Relaxed structures: HfTe2

Biaxial strain was applied to HfTe2 in the (0001) plane. Positive strain is tensile. The atoms and the rest of the lattice relaxed, so that the only stress is the imposed one.

HfTe2 (P63mc), relaxed in r2SCAN+rVV10 (our DFT code):
{"group": "P6_3mc", "cell": {"a": 3.971, "c": 13.759}, "sites": [["Hf", "2b", "1/3", "2/3", 0], ["Te", "2a", 0, 0, 0.1274], ["Te", "2b", "1/3", "2/3", 0.3734]]}

HfTe2 (P63mc), -2% biaxial strain in the (0001) plane, relaxed in r2SCAN+rVV10 (our DFT code):
{"group": "P6_3mc", "cell": {"a": 3.892, "c": 13.898}, "sites": [["Hf", "2b", "1/3", "2/3", 0.0001], ["Te", "2a", 0, 0, 0.1286], ["Te", "2b", "1/3", "2/3", 0.3722]]}

HfTe2 (P63mc), -2% biaxial strain in the (0001) plane, relaxed in rVV10 (our DFT code):
{"group": "P6_3mc", "cell": {"a": 3.93, "c": 13.909}, "sites": [["Hf", "2b", "1/3", "2/3", 0], ["Te", "2a", 0, 0, 0.131], ["Te", "2b", "1/3", "2/3", 0.3698]]}

HfTe2 (P63mc), -2% biaxial strain in the (0001) plane, relaxed in rev-vdW-DF2 (VASP):
{"group": "P6_3mc", "cell": {"a": 3.851, "c": 13.847}, "sites": [["Hf", "2b", "1/3", "2/3", 0], ["Te", "2a", 0, 0, 0.1318], ["Te", "2b", "1/3", "2/3", 0.369]]}

HfTe2 (P63mc), -2% biaxial strain in the (0001) plane, relaxed in optB88-vdW (CP2K):
{"group": "P6_3mc", "cell": {"a": 3.922, "c": 14.122}, "sites": [["Hf", "2b", "1/3", "2/3", 0.0001], ["Te", "2a", 0, 0, 0.1277], ["Te", "2b", "1/3", "2/3", 0.373]]}

HfTe2 (P63mc), -1% biaxial strain in the (0001) plane, relaxed in r2SCAN+rVV10 (our DFT code):
{"group": "P6_3mc", "cell": {"a": 3.932, "c": 13.834}, "sites": [["Hf", "2b", "1/3", "2/3", 0.0001], ["Te", "2a", 0, 0, 0.1279], ["Te", "2b", "1/3", "2/3", 0.3728]]}

HfTe2 (P63mc), -1% biaxial strain in the (0001) plane, relaxed in rVV10 (our DFT code):
{"group": "P6_3mc", "cell": {"a": 3.97, "c": 13.817}, "sites": [["Hf", "2b", "1/3", "2/3", 0], ["Te", "2a", 0, 0, 0.1304], ["Te", "2b", "1/3", "2/3", 0.3704]]}

HfTe2 (P63mc), -1% biaxial strain in the (0001) plane, relaxed in rev-vdW-DF2 (VASP):
{"group": "P6_3mc", "cell": {"a": 3.891, "c": 13.746}, "sites": [["Hf", "2b", "1/3", "2/3", 0], ["Te", "2a", 0, 0, 0.1314], ["Te", "2b", "1/3", "2/3", 0.3694]]}

HfTe2 (P63mc), -1% biaxial strain in the (0001) plane, relaxed in optB88-vdW (CP2K):
{"group": "P6_3mc", "cell": {"a": 3.962, "c": 14.039}, "sites": [["Hf", "2b", "1/3", "2/3", 0.0001], ["Te", "2a", 0, 0, 0.1273], ["Te", "2b", "1/3", "2/3", 0.3734]]}

HfTe2 (P63mc), +1% biaxial strain in the (0001) plane, relaxed in r2SCAN+rVV10 (our DFT code):
{"group": "P6_3mc", "cell": {"a": 4.011, "c": 13.68}, "sites": [["Hf", "2b", "1/3", "2/3", 0], ["Te", "2a", 0, 0, 0.1268], ["Te", "2b", "1/3", "2/3", 0.3739]]}

HfTe2 (P63mc), +1% biaxial strain in the (0001) plane, relaxed in rVV10 (our DFT code):
{"group": "P6_3mc", "cell": {"a": 4.051, "c": 13.636}, "sites": [["Hf", "2b", "1/3", "2/3", 0], ["Te", "2a", 0, 0, 0.1295], ["Te", "2b", "1/3", "2/3", 0.3713]]}

HfTe2 (P63mc), +1% biaxial strain in the (0001) plane, relaxed in rev-vdW-DF2 (VASP):
{"group": "P6_3mc", "cell": {"a": 3.969, "c": 13.568}, "sites": [["Hf", "2b", "1/3", "2/3", 0], ["Te", "2a", 0, 0, 0.1303], ["Te", "2b", "1/3", "2/3", 0.3705]]}

HfTe2 (P63mc), +1% biaxial strain in the (0001) plane, relaxed in optB88-vdW (CP2K):
{"group": "P6_3mc", "cell": {"a": 4.042, "c": 13.865}, "sites": [["Hf", "2b", "1/3", "2/3", 0.0001], ["Te", "2a", 0, 0, 0.1264], ["Te", "2b", "1/3", "2/3", 0.3743]]}

HfTe2 (P63mc), +2% biaxial strain in the (0001) plane, relaxed in r2SCAN+rVV10 (our DFT code):
{"group": "P6_3mc", "cell": {"a": 4.051, "c": 13.607}, "sites": [["Hf", "2b", "1/3", "2/3", 0], ["Te", "2a", 0, 0, 0.1262], ["Te", "2b", "1/3", "2/3", 0.3746]]}

HfTe2 (P63mc), +2% biaxial strain in the (0001) plane, relaxed in rVV10 (our DFT code):
{"group": "P6_3mc", "cell": {"a": 4.091, "c": 13.534}, "sites": [["Hf", "2b", "1/3", "2/3", 0], ["Te", "2a", 0, 0, 0.1291], ["Te", "2b", "1/3", "2/3", 0.3717]]}

HfTe2 (P63mc), +2% biaxial strain in the (0001) plane, relaxed in rev-vdW-DF2 (VASP):
{"group": "P6_3mc", "cell": {"a": 4.009, "c": 13.49}, "sites": [["Hf", "2b", "1/3", "2/3", 0], ["Te", "2a", 0, 0, 0.1297], ["Te", "2b", "1/3", "2/3", 0.3711]]}

HfTe2 (P63mc), +2% biaxial strain in the (0001) plane, relaxed in optB88-vdW (CP2K):
{"group": "P6_3mc", "cell": {"a": 4.082, "c": 13.769}, "sites": [["Hf", "2b", "1/3", "2/3", 0.0001], ["Te", "2a", 0, 0, 0.126], ["Te", "2b", "1/3", "2/3", 0.3747]]}

HfTe2 (P63mc), +2% biaxial strain in the (0001) plane, other dimensions held, relaxed in r2SCAN+rVV10 (our DFT code):
{"group": "P6_3mc", "cell": {"a": 4.051, "c": 13.759}, "sites": [["Hf", "2b", "1/3", "2/3", 0.0001], ["Te", "2a", 0, 0, 0.125], ["Te", "2b", "1/3", "2/3", 0.3757]]}

HfTe2 (P63mc), +2% biaxial strain in the (0001) plane, other dimensions held, relaxed in rVV10 (our DFT code):
{"group": "P6_3mc", "cell": {"a": 4.091, "c": 13.729}, "sites": [["Hf", "2b", "1/3", "2/3", 0], ["Te", "2a", 0, 0, 0.1276], ["Te", "2b", "1/3", "2/3", 0.3732]]}

HfTe2 (P63mc), +2% biaxial strain in the (0001) plane, other dimensions held, relaxed in rev-vdW-DF2 (VASP):
{"group": "P6_3mc", "cell": {"a": 4.009, "c": 13.651}, "sites": [["Hf", "2b", "1/3", "2/3", 0], ["Te", "2a", 0, 0, 0.1284], ["Te", "2b", "1/3", "2/3", 0.3724]]}

HfTe2 (P63mc), +2% biaxial strain in the (0001) plane, other dimensions held, relaxed in optB88-vdW (CP2K):
{"group": "P6_3mc", "cell": {"a": 4.082, "c": 13.954}, "sites": [["Hf", "2b", "1/3", "2/3", 0.0001], ["Te", "2a", 0, 0, 0.1246], ["Te", "2b", "1/3", "2/3", 0.376]]}
